Relaxed structures from a DFT study of interstitial N in AlF3 (R-3c)

They can include metastable forms and reference structures, such as a clean host or a free molecule. Learned potentials proposed many of the starting structures, and made any amorphous part.

A periodic cell (16 Al, 48 F and 1 N atoms, net moment 1 μB), relaxed in DD-RSH-CAM:
65
Lattice="-4.884 -8.4593 0 -9.768 0 0 -4.884 -2.8198 -8.323" pbc="T T T"
Al -9.744 -2.826 -8.321
F -13.51 -3.862 -7.416
F -14.349 -9.867 -7.291
F -9.421 -9.871 -7.281
F -15.974 -7.988 -7.291
F -11.088 -8.029 -7.327
F -13.529 -7.511 -7.252
F -8.652 -7.516 -7.278
F -11.831 -5.688 -7.307
F -7.024 -5.644 -7.281
F -8.636 -3.75 -7.294
F -11.088 -3.297 -7.263
F -6.184 -3.304 -7.267
Al -12.186 -4.31 -6.301
Al -14.634 -8.467 -6.237
Al -9.742 -8.447 -6.246
Al -7.295 -4.234 -6.242
F -13.283 -5.281 -5.265
F -15.74 -9.423 -5.224
F -10.858 -9.347 -5.217
F -13.294 -8.941 -5.183
F -14.945 -7.089 -5.165
F -10.06 -7.011 -5.239
F -8.41 -5.161 -5.219
F -5.975 -4.754 -5.185
F -10.857 -4.678 -5.179
N -12.718 -2.821 -5.201
F -7.553 -2.821 -5.202
F -4.274 -2.822 -5.201
F -8.4 -8.819 -5.136
Al -12.179 -9.868 -4.161
Al -14.626 -5.654 -4.157
Al -9.75 -5.635 -4.166
Al -7.302 -9.792 -4.102
F -8.643 -6.59 -3.152
F -11.907 -8.459 -3.12
F -6.947 -8.414 -3.096
F -13.535 -6.586 -3.126
F -11.09 -6.114 -3.112
F -6.205 -6.073 -3.078
F -9.464 -4.236 -3.111
F -4.536 -4.231 -3.121
F -11.088 -2.346 -3.141
F -6.184 -2.339 -3.137
F -8.636 -1.893 -3.109
F -3.742 -1.781 -2.988
Al -12.183 -7.05 -2.081
Al -7.302 -7.029 -2.066
Al -9.744 -2.817 -2.082
Al -4.853 -2.82 -2.072
F -13.284 -7.986 -1.064
F -8.401 -8.001 -1.065
F -5.962 -3.794 -1.087
F -10.052 -1.386 -1.083
F -10.837 -7.53 -1.033
F -5.963 -7.487 -0.992
F -12.453 -5.64 -1.041
F -7.636 -5.64 -1.041
F -10.838 -3.752 -1.047
F -8.401 -3.28 -1.014
F -3.516 -3.296 -1.016
F -5.168 -1.436 -0.998
Al -7.302 -4.253 -0.014
Al -12.183 -4.232 0.001
Al -9.737 -0.003 -0.008

A periodic cell (16 Al, 48 F and 1 N atoms, charge -1), relaxed in DD-RSH-CAM:
65
Lattice="-4.884 -8.4593 0 -9.768 0 0 -4.884 -2.8198 -8.323" pbc="T T T"
Al -17.049 -7.047 -8.321
Al -12.161 -7.04 -8.315
Al -14.592 -2.821 -8.311
Al -9.73 -2.827 -8.32
F -13.522 -3.882 -7.435
F -14.334 -9.868 -7.283
F -9.43 -9.842 -7.311
F -15.963 -7.988 -7.29
F -11.067 -8.001 -7.305
F -13.522 -7.525 -7.267
F -8.638 -7.5 -7.286
F -11.862 -5.655 -7.284
F -6.999 -5.637 -7.286
F -8.61 -3.751 -7.296
F -11.054 -3.324 -7.311
F -6.188 -3.289 -7.277
Al -14.622 -8.466 -6.225
Al -9.709 -8.453 -6.233
Al -12.207 -4.211 -6.232
Al -7.271 -4.227 -6.24
F -13.269 -5.334 -5.269
F -15.675 -9.396 -5.187
F -10.852 -9.33 -5.215
F -13.256 -8.922 -5.187
F -14.93 -7.078 -5.174
F -10.048 -7.008 -5.231
F -8.372 -5.166 -5.216
F -5.97 -4.759 -5.187
F -10.791 -4.692 -5.216
N -12.659 -2.81 -5.208
F -7.544 -2.814 -5.202
F -4.325 -2.82 -5.199
F -8.388 -8.749 -5.129
Al -12.154 -9.862 -4.163
Al -14.593 -5.634 -4.17
Al -9.738 -5.622 -4.179
Al -12.208 -1.417 -4.173
F -11.881 -8.453 -3.116
F -6.978 -8.436 -3.117
F -13.521 -6.59 -3.118
F -8.637 -6.564 -3.136
F -11.079 -6.102 -3.114
F -6.183 -6.09 -3.099
F -4.544 -4.25 -3.088
F -9.45 -4.222 -3.119
F -11.055 -2.308 -3.094
F -6.187 -2.342 -3.127
F -8.61 -1.879 -3.109
F -3.752 -1.751 -2.97
Al -12.165 -7.043 -2.081
Al -7.277 -7.048 -2.088
Al -9.73 -2.802 -2.084
Al -4.824 -2.809 -2.092
F -13.255 -7.979 -1.058
F -8.381 -7.981 -1.051
F -5.933 -3.758 -1.063
F -10.025 -1.385 -1.07
F -10.809 -7.51 -1.043
F -5.934 -7.51 -1.016
F -12.436 -5.633 -1.041
F -7.565 -5.634 -1.041
F -10.809 -3.758 -1.037
F -8.382 -3.287 -1.029
F -3.487 -3.289 -1.02
F -5.14 -1.423 -1.014

A periodic cell (16 Al and 48 F atoms), relaxed in DD-RSH-CAM:
64
Lattice="-4.884 -8.4593 0 -9.768 0 0 -4.884 -2.8198 -8.323" pbc="T T T"
Al -14.774 -11.256 -8.298
Al -9.698 -11.16 -8.291
Al -17.034 -7.161 -8.289
Al -7.322 -4.248 -8.225
F -6.833 -5.678 -7.422
F -8.813 -3.919 -7.447
F -6.323 -3.089 -7.445
F -14.315 -9.899 -7.301
F -9.407 -9.788 -7.292
F -16.001 -8.111 -7.291
F -11.114 -7.977 -7.312
F -13.581 -7.526 -7.317
F -8.687 -7.433 -7.313
F -11.957 -5.621 -7.306
F -13.637 -3.789 -7.31
F -11.233 -3.24 -7.305
Al -14.617 -8.44 -6.203
Al -9.801 -8.42 -6.205
Al -12.22 -4.256 -6.207
F -14.98 -6.994 -5.253
F -10.869 -9.451 -5.243
F -15.709 -9.433 -5.215
F -8.392 -8.872 -5.223
F -10.798 -4.666 -5.245
F -12.536 -2.808 -5.232
F -13.283 -8.749 -5.144
F -10.192 -7.109 -5.146
F -8.338 -5.527 -5.092
F -13.164 -5.245 -5.142
F -5.688 -4.425 -5.072
F -7.969 -2.675 -5.095
Al -17.098 -9.862 -4.207
Al -9.7 -5.669 -4.195
Al -4.887 -5.554 -4.19
Al -7.407 -1.434 -4.194
F -11.187 -2.417 -3.153
F -3.844 -1.799 -3.163
F -11.889 -8.469 -3.121
F -6.983 -8.47 -3.145
F -13.608 -6.606 -3.131
F -11.139 -6.047 -3.131
F -6.247 -6.04 -3.133
F -9.434 -4.254 -3.135
F -6.318 -2.379 -3.138
F -8.765 -6.722 -2.925
F -4.445 -4.211 -2.909
F -8.791 -1.722 -2.922
Al -12.211 -7.038 -2.161
Al -4.954 -2.737 -2.156
Al -7.25 -7.034 -2.141
Al -9.808 -2.893 -2.146
F -13.243 -8.061 -1.055
F -5.833 -7.461 -1.127
F -10.81 -7.417 -1.056
F -12.585 -5.635 -1.055
F -10.875 -3.91 -1.127
F -5.269 -1.303 -1.138
F -7.57 -5.684 -1.019
F -5.933 -3.688 -1.011
F -8.48 -3.27 -1.015
F -8.106 -8.353 -0.933
F -3.327 -2.787 -0.929
F -10.556 -1.49 -0.937
Al -7.331 -4.219 -0.011

A periodic cell (16 Al, 48 F and 1 N atoms, charge +1, net moment 2 μB), relaxed in HSE06:
65
Lattice="-4.884 -8.4593 0 -9.768 0 0 -4.884 -2.8198 -8.323" pbc="T T T"
Al -17.093 -7.056 -8.321
Al -12.207 -7.048 -8.309
Al -14.652 -2.828 -8.319
Al -9.822 -2.846 -8.279
F -11.768 -5.578 -7.382
F -14.245 -9.86 -7.317
F -9.386 -9.865 -7.314
F -16.073 -8.086 -7.257
F -11.19 -8.076 -7.274
F -13.628 -7.377 -7.263
F -8.753 -7.406 -7.287
F -6.953 -5.63 -7.297
F -13.648 -3.876 -7.255
F -6.339 -3.169 -7.311
F -11.261 -3.061 -7.287
F -8.827 -3.88 -7.189
Al -14.65 -8.466 -6.253
Al -9.767 -8.466 -6.251
Al -12.165 -4.198 -6.293
Al -7.333 -4.234 -6.263
F -13.049 -5.374 -5.276
F -10.723 -4.572 -5.295
F -5.815 -4.631 -5.279
F -15.675 -9.504 -5.2
F -10.793 -9.508 -5.218
F -13.239 -8.843 -5.223
F -8.345 -8.839 -5.221
F -10.155 -7.063 -5.19
F -15.027 -7.042 -5.159
F -8.308 -5.322 -5.171
F -12.614 -2.866 -5.161
F -7.665 -2.864 -5.16
Al -14.437 -5.601 -4.312
Al -12.206 -9.854 -4.17
Al -7.332 -9.87 -4.173
Al -9.806 -5.645 -4.184
F -11.863 -8.421 -3.154
F -6.947 -8.381 -3.157
F -11.241 -5.992 -3.163
F -9.483 -4.225 -3.152
F -4.485 -4.205 -3.204
F -13.694 -6.637 -3.091
F -6.39 -5.859 -3.125
N -7.081 -4.659 -3.124
F -11.202 -2.399 -3.093
F -6.258 -2.362 -3.095
F -8.73 -1.806 -3.126
F -3.848 -1.723 -3.088
F -8.773 -6.681 -3.045
Al -12.211 -7.047 -2.077
Al -9.788 -2.818 -2.079
Al -4.865 -2.792 -2.065
Al -7.471 -7.219 -1.937
F -10.751 -7.43 -1.089
F -5.928 -7.428 -1.091
F -5.892 -3.928 -1.077
F -8.342 -3.255 -1.09
F -3.461 -3.198 -1.06
F -8.361 -8.307 -0.971
F -13.239 -8.097 -1.047
F -12.596 -5.654 -1.029
F -7.739 -5.741 -0.971
F -10.792 -3.868 -1.029
F -5.334 -1.461 -0.955
F -10.145 -1.417 -1.028

A periodic cell (16 Al, 48 F and 1 N atoms, charge -2, net moment 1 μB), relaxed in HSE06:
65
Lattice="-4.884 -8.4593 0 -9.768 0 0 -4.884 -2.8198 -8.323" pbc="T T T"
F -6.999 -5.535 -7.469
F -14.328 -9.792 -7.381
F -9.328 -9.816 -7.359
F -8.742 -7.37 -7.353
F -13.639 -4.01 -7.437
F -11.164 -3.194 -7.414
F -11.149 -8.087 -7.291
F -13.582 -7.391 -7.314
F -11.789 -5.629 -7.271
F -6.249 -3.124 -7.281
F -16.039 -7.933 -7.211
F -8.692 -3.712 -7.189
Al -7.261 -4.24 -6.272
Al -14.603 -8.414 -6.226
Al -9.696 -8.444 -6.249
Al -12.216 -4.138 -6.242
F -5.878 -4.963 -5.514
N -12.697 -2.664 -5.375
F -13.114 -8.942 -5.34
F -8.313 -5.305 -5.251
F -10.692 -4.586 -5.281
F -15.591 -9.453 -5.195
F -10.687 -9.519 -5.196
F -8.286 -8.55 -5.181
F -10.191 -7.025 -5.222
F -14.85 -7.091 -5.112
F -13.137 -5.273 -5.132
F -7.521 -2.917 -5.082
Al -17.101 -9.854 -4.229
Al -12.132 -9.86 -4.154
Al -9.745 -5.608 -4.207
Al -4.794 -5.438 -4.083
F -5.093 -3.554 -4.016
F -11.749 -8.358 -3.266
F -6.287 -5.918 -3.163
F -9.318 -4.186 -3.173
F -8.76 -1.702 -3.189
F -6.88 -8.414 -3.142
F -13.593 -6.829 -3.147
F -8.722 -6.642 -3.129
F -11.163 -5.921 -3.132
F -11.167 -2.419 -3.089
F -3.825 -1.664 -3.064
F -6.42 -2.193 -2.821
F -4.145 -4.706 -2.518
Al -4.808 -2.945 -2.265
Al -12.176 -7.046 -2.132
Al -7.261 -7.015 -2.12
Al -9.745 -2.777 -2.123
F -10.701 -7.481 -1.191
F -13.154 -8.133 -1.066
F -5.832 -7.375 -1.077
F -7.668 -5.606 -1.062
F -10.717 -3.882 -1.071
F -5.886 -3.836 -1.064
F -8.33 -3.152 -1.073
F -3.367 -3.138 -1.1
F -10.172 -1.368 -1.091
F -8.258 -8.045 -1.031
F -5.087 -1.47 -0.983
F -12.43 -5.739 -0.928
Al -9.723 -8.47 -0.052
Al -12.181 -4.201 -0.056
Al -14.586 -8.456 -0.014
Al -7.275 -4.181 -0.013

A periodic cell (16 Al, 48 F and 1 N atoms, charge -3), relaxed in HSE06:
65
Lattice="-4.884 -8.4593 0 -9.768 0 0 -4.884 -2.8198 -8.323" pbc="T T T"
Al -9.861 -11.261 -8.307
F -16.008 -7.995 -7.508
F -8.7 -7.478 -7.475
F -14.238 -9.85 -7.362
F -11.207 -8.089 -7.352
F -11.208 -3.184 -7.375
F -13.613 -7.423 -7.326
F -11.808 -5.658 -7.272
F -13.706 -3.905 -7.298
F -8.764 -3.844 -7.327
F -6.976 -5.625 -7.206
F -9.458 -9.909 -7.106
F -6.302 -2.963 -6.967
Al -14.704 -8.432 -6.344
Al -9.81 -8.411 -6.298
Al -12.236 -4.229 -6.292
Al -7.355 -4.169 -6.239
F -15.802 -9.545 -5.543
F -10.144 -6.942 -5.389
F -12.717 -2.768 -5.374
F -8.41 -8.718 -5.253
F -15.09 -7.007 -5.305
F -8.353 -5.271 -5.273
F -13.328 -8.769 -5.238
F -13.265 -5.27 -5.21
F -10.822 -4.565 -5.249
F -5.939 -4.564 -5.185
F -7.839 -2.806 -5.202
F -10.939 -9.326 -5.104
Al -7.372 -9.804 -4.236
Al -9.729 -5.648 -4.17
Al -4.929 -5.645 -4.184
Al -7.527 -1.41 -4.128
F -11.441 -2.751 -3.358
F -9.074 -1.86 -3.42
F -8.709 -6.862 -3.268
F -11.217 -6.22 -3.328
F -4.075 -1.772 -3.301
F -6.326 -5.961 -3.17
F -4.521 -4.209 -3.164
F -13.677 -6.657 -3.118
F -9.354 -4.428 -3.115
F -6.459 -2.474 -3.134
N -6.592 -8.74 -3.04
F -12.086 -8.541 -2.951
Al -7.216 -7.274 -2.227
Al -4.965 -2.782 -2.16
Al -10.543 -1.64 -2.242
Al -12.23 -6.958 -2.071
F -12.394 -5.308 -1.373
F -9.171 -0.905 -1.368
F -8.383 -8.091 -1.059
F -10.738 -7.341 -1.13
F -7.713 -5.708 -1.134
F -5.817 -3.897 -1.065
F -10.791 -3.41 -1.101
F -8.19 -3.148 -1.07
F -3.522 -3.006 -1.092
F -5.361 -1.363 -1.117
F -5.861 -7.226 -0.922
F -13.114 -7.48 -0.678
F -1.438 -1.179 -0.596
Al -7.361 -4.256 -0.152
Al -12.128 -4.031 -0.163
Al -9.779 -8.432 -0.07

A periodic cell (16 Al, 48 F and 1 N atoms, charge +1, net moment 2 μB), relaxed in DD-RSH-CAM:
65
Lattice="-4.884 -8.4593 0 -9.768 0 0 -4.884 -2.8198 -8.323" pbc="T T T"
Al -12.202 -7.05 -8.307
Al -9.824 -2.848 -8.282
F -11.896 -5.579 -7.379
F -9.533 -9.869 -7.306
F -14.377 -9.848 -7.328
F -15.998 -7.961 -7.265
F -11.132 -7.969 -7.263
F -8.681 -7.531 -7.288
F -7.075 -5.627 -7.308
F -6.287 -3.279 -7.33
F -11.198 -3.17 -7.287
F -13.559 -7.476 -7.245
F -13.594 -3.756 -7.243
F -8.762 -3.769 -7.192
Al -12.162 -4.198 -6.29
Al -7.334 -4.239 -6.265
Al -14.651 -8.465 -6.246
Al -9.767 -8.465 -6.249
F -13.122 -5.26 -5.28
F -10.781 -4.683 -5.288
F -5.866 -4.73 -5.287
F -15.74 -9.409 -5.217
F -10.854 -9.4 -5.207
F -13.304 -8.964 -5.224
F -8.413 -8.961 -5.217
F -10.023 -7.067 -5.185
F -8.358 -5.224 -5.166
F -12.481 -2.861 -5.156
F -7.54 -2.86 -5.178
F -14.917 -7.052 -5.135
Al -14.448 -5.59 -4.309
Al -17.09 -9.866 -4.171
Al -12.207 -9.865 -4.169
Al -9.8 -5.65 -4.182
F -7.053 -8.367 -3.167
F -11.187 -6.104 -3.174
F -4.583 -4.201 -3.221
F -11.993 -8.434 -3.149
F -13.654 -6.538 -3.081
F -6.402 -5.838 -3.125
N -7.081 -4.659 -3.124
F -9.583 -4.239 -3.144
F -11.126 -2.293 -3.098
F -6.196 -2.283 -3.103
F -8.663 -1.922 -3.126
F -3.778 -1.827 -3.077
F -8.728 -6.593 -3.027
Al -12.219 -7.054 -2.078
Al -9.778 -2.822 -2.081
Al -4.864 -2.801 -2.067
Al -7.476 -7.204 -1.94
F -10.82 -7.543 -1.095
F -5.974 -7.528 -1.115
F -5.952 -3.836 -1.081
F -8.408 -3.361 -1.073
F -3.523 -3.315 -1.066
F -8.423 -8.187 -0.967
F -13.289 -7.992 -1.029
F -12.456 -5.655 -1.034
F -7.627 -5.746 -0.962
F -10.855 -3.76 -1.039
F -5.208 -1.466 -0.962
F -10.008 -1.421 -1.027
Al -12.21 -4.237 -0.001
Al -9.767 -0.006 -0.003

A periodic cell (16 Al, 48 F and 1 N atoms, charge -2, net moment 1 μB), relaxed in DD-RSH-CAM:
65
Lattice="-4.884 -8.4593 0 -9.768 0 0 -4.884 -2.8198 -8.323" pbc="T T T"
F -13.578 -3.919 -7.451
F -14.465 -9.799 -7.376
F -7.11 -5.542 -7.432
F -11.099 -3.322 -7.412
F -9.424 -9.836 -7.329
F -11.077 -7.997 -7.302
F -13.514 -7.516 -7.331
F -8.667 -7.48 -7.344
F -11.9 -5.648 -7.268
F -6.195 -3.232 -7.287
F -15.975 -7.843 -7.236
F -8.626 -3.601 -7.198
Al -12.213 -4.154 -6.25
Al -7.263 -4.234 -6.264
Al -14.603 -8.411 -6.235
Al -9.692 -8.447 -6.248
F -5.964 -5.018 -5.457
N -12.561 -2.673 -5.366
F -13.184 -9.047 -5.334
F -10.764 -4.702 -5.284
F -10.747 -9.43 -5.21
F -15.652 -9.318 -5.181
F -8.344 -8.633 -5.158
F -14.735 -7.067 -5.154
F -10.085 -7.025 -5.23
F -8.381 -5.188 -5.249
F -13.204 -5.189 -5.145
F -7.427 -2.908 -5.09
Al -12.123 -9.867 -4.162
Al -17.093 -9.847 -4.216
Al -9.751 -5.611 -4.21
Al -4.805 -5.427 -4.078
F -5.096 -3.596 -4.012
F -11.876 -8.374 -3.263
F -13.536 -6.732 -3.175
F -6.236 -6.026 -3.17
F -9.445 -4.186 -3.173
F -8.675 -1.814 -3.174
F -6.991 -8.413 -3.122
F -8.67 -6.545 -3.137
F -11.108 -6.028 -3.141
F -11.092 -2.291 -3.08
F -3.764 -1.782 -3.068
F -6.31 -2.123 -2.869
F -4.278 -4.724 -2.456
Al -4.804 -2.968 -2.272
Al -12.18 -7.041 -2.138
Al -7.269 -7.012 -2.118
Al -9.736 -2.775 -2.119
F -10.783 -7.578 -1.183
F -13.225 -8.006 -1.066
F -5.9 -7.469 -1.062
F -7.548 -5.597 -1.075
F -10.766 -3.769 -1.063
F -5.935 -3.72 -1.058
F -8.37 -3.249 -1.077
F -3.408 -3.214 -1.079
F -10.046 -1.365 -1.092
F -8.338 -7.929 -1.038
F -12.335 -5.691 -0.984
F -4.978 -1.454 -0.997
Al -9.73 -8.473 -0.052
Al -12.173 -4.194 -0.051
Al -14.589 -8.45 -0.011
Al -7.266 -4.186 -0.018

A periodic cell (16 Al, 48 F and 1 N atoms, charge -3), relaxed in DD-RSH-CAM:
65
Lattice="-4.884 -8.4593 0 -9.768 0 0 -4.884 -2.8198 -8.323" pbc="T T T"
Al -9.873 -11.27 -8.316
F -15.939 -7.864 -7.486
F -8.633 -7.56 -7.464
F -14.366 -9.837 -7.376
F -11.126 -8.011 -7.371
F -11.147 -3.279 -7.376
F -13.534 -7.529 -7.302
F -11.898 -5.666 -7.253
F -13.645 -3.822 -7.329
F -8.702 -3.726 -7.322
F -7.096 -5.598 -7.241
F -9.519 -9.907 -7.137
F -6.231 -3.06 -6.93
Al -14.697 -8.424 -6.344
Al -9.796 -8.43 -6.303
Al -12.237 -4.226 -6.299
Al -7.363 -4.164 -6.227
F -15.847 -9.435 -5.537
F -10.037 -6.963 -5.397
F -12.619 -2.759 -5.4
F -13.375 -8.866 -5.255
F -14.976 -7.011 -5.293
F -8.425 -5.174 -5.278
F -8.463 -8.819 -5.234
F -13.336 -5.159 -5.225
F -10.891 -4.67 -5.242
F -6.016 -4.678 -5.184
F -7.743 -2.801 -5.166
F -10.983 -9.269 -5.127
Al -7.355 -9.819 -4.233
Al -9.737 -5.674 -4.18
Al -4.927 -5.638 -4.188
Al -12.42 -9.855 -4.123
F -11.376 -2.719 -3.407
F -9.045 -1.861 -3.392
F -8.64 -6.796 -3.287
F -11.151 -6.331 -3.318
F -4.013 -1.873 -3.308
F -6.259 -6.046 -3.163
F -4.646 -4.207 -3.165
F -13.601 -6.544 -3.143
F -9.456 -4.463 -3.122
F -6.423 -2.359 -3.11
N -6.642 -8.759 -2.996
F -12.175 -8.514 -2.983
Al -7.212 -7.264 -2.212
Al -4.963 -2.778 -2.165
Al -10.557 -1.644 -2.228
Al -12.229 -6.965 -2.08
F -9.201 -0.911 -1.366
F -12.264 -5.352 -1.34
F -10.815 -7.452 -1.117
F -7.619 -5.669 -1.144
F -5.89 -3.781 -1.065
F -10.879 -3.34 -1.119
F -3.565 -3.136 -1.113
F -5.219 -1.359 -1.121
F -8.415 -7.977 -1.046
F -8.286 -3.208 -0.995
F -5.906 -7.272 -0.904
F -13.194 -7.435 -0.75
F -1.434 -1.152 -0.586
Al -12.134 -4.042 -0.163
Al -9.771 -8.427 -0.071
Al -7.355 -4.251 -0.132

A periodic cell (16 Al, 48 F and 1 N atoms, charge +1, atomic moments summing to 1.5 μB), relaxed in r2SCAN:
65
Lattice="-4.884 -8.4593 0 -9.768 0 0 -4.884 -2.8198 -8.323" pbc="T T T"
Al -17.094 -7.056 -8.321
Al -12.21 -7.049 -8.31
Al -14.651 -2.825 -8.317
Al -9.815 -2.844 -8.283
F -11.762 -5.587 -7.372
F -14.231 -9.861 -7.314
F -9.364 -9.859 -7.318
F -16.088 -8.102 -7.254
F -11.199 -8.091 -7.274
F -13.646 -7.371 -7.278
F -8.765 -7.382 -7.285
F -6.933 -5.629 -7.298
F -13.653 -3.887 -7.258
F -11.257 -3.067 -7.286
F -6.336 -3.15 -7.295
F -8.822 -3.889 -7.199
Al -14.652 -8.466 -6.255
Al -9.767 -8.465 -6.251
Al -12.169 -4.204 -6.289
Al -7.331 -4.233 -6.263
F -13.059 -5.374 -5.265
F -10.723 -4.57 -5.288
F -5.825 -4.624 -5.266
F -15.666 -9.52 -5.201
F -10.782 -9.525 -5.217
F -13.229 -8.825 -5.226
F -8.334 -8.822 -5.224
F -10.171 -7.067 -5.186
F -15.044 -7.046 -5.163
F -8.301 -5.33 -5.17
F -12.624 -2.863 -5.167
F -7.687 -2.865 -5.152
Al -14.455 -5.61 -4.297
Al -7.334 -9.871 -4.176
Al -12.208 -9.849 -4.171
Al -9.805 -5.647 -4.181
F -11.843 -8.419 -3.156
F -6.931 -8.391 -3.159
F -9.457 -4.217 -3.158
F -4.487 -4.21 -3.193
F -13.694 -6.656 -3.091
F -8.768 -6.682 -3.054
F -11.236 -5.975 -3.146
F -6.376 -5.882 -3.124
N -7.09 -4.643 -3.124
F -11.213 -2.416 -3.093
F -6.277 -2.38 -3.091
F -8.742 -1.783 -3.124
F -3.865 -1.719 -3.105
Al -12.21 -7.046 -2.074
Al -9.792 -2.814 -2.078
Al -4.864 -2.793 -2.068
Al -7.454 -7.209 -1.952
F -10.749 -7.419 -1.082
F -5.916 -7.416 -1.086
F -5.889 -3.936 -1.077
F -8.332 -3.237 -1.097
F -3.451 -3.187 -1.063
F -8.356 -8.299 -0.984
F -13.231 -8.114 -1.048
F -12.619 -5.655 -1.026
F -7.738 -5.729 -0.983
F -10.784 -3.886 -1.033
F -5.338 -1.458 -0.962
F -10.167 -1.417 -1.022

A periodic cell (16 Al, 48 F and 1 N atoms, charge -3), relaxed in r2SCAN:
65
Lattice="-4.884 -8.4593 0 -9.768 0 0 -4.884 -2.8198 -8.323" pbc="T T T"
Al -9.853 -11.255 -8.305
F -16.013 -8.003 -7.514
F -8.704 -7.46 -7.467
F -14.231 -9.851 -7.357
F -11.213 -8.094 -7.355
F -11.208 -3.178 -7.371
F -13.619 -7.415 -7.33
F -11.796 -5.662 -7.276
F -13.707 -3.914 -7.299
F -8.765 -3.858 -7.327
F -6.958 -5.627 -7.202
F -9.447 -9.906 -7.106
F -6.302 -2.948 -6.966
Al -14.707 -8.432 -6.343
Al -9.814 -8.409 -6.296
Al -12.234 -4.231 -6.292
Al -7.348 -4.169 -6.238
F -15.803 -9.557 -5.542
F -10.156 -6.939 -5.384
F -12.728 -2.768 -5.376
F -8.408 -8.711 -5.255
F -15.096 -7.003 -5.311
F -8.338 -5.282 -5.263
F -10.809 -4.559 -5.253
F -13.33 -8.761 -5.232
F -13.252 -5.281 -5.206
F -5.925 -4.551 -5.187
F -7.848 -2.808 -5.205
F -10.942 -9.333 -5.11
Al -7.377 -9.806 -4.239
Al -9.729 -5.645 -4.169
Al -4.927 -5.646 -4.183
Al -7.532 -1.413 -4.127
F -11.456 -2.769 -3.363
F -9.084 -1.868 -3.421
F -8.721 -6.869 -3.26
F -11.225 -6.207 -3.329
F -4.084 -1.765 -3.312
F -6.339 -5.955 -3.178
F -4.509 -4.21 -3.165
F -13.684 -6.666 -3.111
F -9.344 -4.42 -3.109
F -6.462 -2.485 -3.14
N -6.59 -8.745 -3.038
F -12.081 -8.543 -2.949
Al -7.217 -7.275 -2.225
Al -4.966 -2.782 -2.164
Al -10.543 -1.66 -2.239
Al -12.229 -6.957 -2.069
F -12.407 -5.306 -1.371
F -9.171 -0.899 -1.375
F -10.731 -7.333 -1.13
F -7.723 -5.709 -1.137
F -5.818 -3.911 -1.074
F -10.786 -3.407 -1.115
F -8.184 -3.129 -1.075
F -3.52 -2.993 -1.092
F -5.37 -1.362 -1.12
F -8.371 -8.094 -1.048
F -5.859 -7.215 -0.923
F -13.106 -7.487 -0.666
F -1.434 -1.183 -0.585
Al -7.363 -4.255 -0.154
Al -12.13 -4.027 -0.163
Al -9.777 -8.434 -0.067

A periodic cell (16 Al, 48 F and 1 N atoms, net moment 1 μB), relaxed in DD-RSH-CAM:
65
Lattice="-4.884 -8.4593 0 -9.768 0 0 -4.884 -2.8198 -8.323" pbc="T T T"
Al -12.2 -7.077 -8.312
Al -9.777 -2.849 -8.31
F -14.369 -9.873 -7.307
F -9.497 -9.887 -7.294
F -15.996 -8 -7.271
F -11.113 -7.993 -7.26
F -8.672 -7.544 -7.285
F -7.06 -5.654 -7.305
F -11.907 -5.626 -7.332
F -13.573 -3.774 -7.259
F -11.148 -3.254 -7.284
F -6.271 -3.29 -7.328
F -13.555 -7.495 -7.24
F -8.714 -3.782 -7.233
Al -7.31 -4.253 -6.255
Al -12.183 -4.238 -6.256
Al -14.636 -8.478 -6.241
Al -9.755 -8.485 -6.242
F -10.8 -4.714 -5.255
F -5.859 -4.701 -5.336
F -15.725 -9.427 -5.208
F -10.839 -9.426 -5.203
F -13.285 -8.98 -5.211
F -8.394 -8.959 -5.212
F -14.902 -7.082 -5.178
F -10.026 -7.079 -5.199
F -13.201 -5.24 -5.225
F -8.372 -5.231 -5.199
F -12.469 -2.855 -5.172
F -7.558 -2.868 -5.182
Al -9.77 -5.669 -4.166
Al -14.574 -5.619 -4.221
Al -12.198 -1.422 -4.154
Al -7.307 -1.438 -4.162
F -11.169 -6.114 -3.16
F -4.514 -4.184 -3.185
F -11.958 -8.47 -3.137
F -7.035 -8.441 -3.147
F -13.596 -6.589 -3.095
F -8.775 -6.643 -3.057
N -6.355 -5.915 -3.122
F -7.018 -4.769 -3.123
F -9.538 -4.251 -3.141
F -11.11 -2.34 -3.104
F -6.206 -2.327 -3.1
F -8.66 -1.924 -3.123
F -3.777 -1.845 -3.085
Al -12.207 -7.068 -2.089
Al -9.756 -2.852 -2.081
Al -4.86 -2.833 -2.077
Al -7.384 -7.108 -2.021
F -5.952 -7.555 -1.065
F -10.829 -7.549 -1.072
F -8.391 -3.349 -1.062
F -8.398 -8.107 -1.016
F -13.277 -8.014 -1.033
F -12.465 -5.67 -1.032
F -10.838 -3.786 -1.037
F -5.936 -3.826 -1.043
F -3.51 -3.318 -1.045
F -5.171 -1.463 -0.99
F -10.001 -1.445 -1.033
F -7.653 -5.737 -0.907
Al -12.196 -4.255 -0.001
Al -9.762 -0.024 -0.002
